Relaxed structures: HfTiSi4

In HfTiSi4, every Ti atom was replaced by Co, Zr or W. Each began in the structure of HfTiSi4, and the atoms and the lattice relaxed within its symmetry.

HfCoSi4 (Amm2), unstable to distortion according to a learned potential, relaxed in PBE (VASP):
{"group": "Amm2", "cell": {"a": 3.653, "b": 3.58, "c": 13.022}, "sites": [["Co", "2b", 0.5, 0, 0.8929], ["Hf", "2a", 0, 0, 0.1055], ["Si", "2a", 0, 0, 0.4226], ["Si", "2a", 0, 0, 0.7694], ["Si", "2b", 0.5, 0, 0.2663], ["Si", "2b", 0.5, 0, 0.5434]]}

HfWSi4 (Amm2), unstable to distortion according to a learned potential, relaxed in PBE (VASP):
{"group": "Amm2", "cell": {"a": 3.612, "b": 3.61, "c": 14.11}, "sites": [["Hf", "2a", 0, 0, 0.8917], ["Si", "2a", 0, 0, 0.2438], ["Si", "2a", 0, 0, 0.5636], ["Si", "2b", 0.5, 0, 0.4487], ["Si", "2b", 0.5, 0, 0.7443], ["W", "2b", 0.5, 0, 0.1078]]}

HfZrSi4 (Amm2), held on the lattice of HfTiSi4, relaxed in PBE (VASP):
{"group": "Amm2", "cell": {"a": 3.617, "b": 3.612, "c": 14.13}, "sites": [["Hf", "2a", 0, 0, 0.8962], ["Si", "2a", 0, 0, 0.251], ["Si", "2a", 0, 0, 0.5542], ["Si", "2b", 0.5, 0, 0.4434], ["Si", "2b", 0.5, 0, 0.751], ["Zr", "2b", 0.5, 0, 0.1042]]}
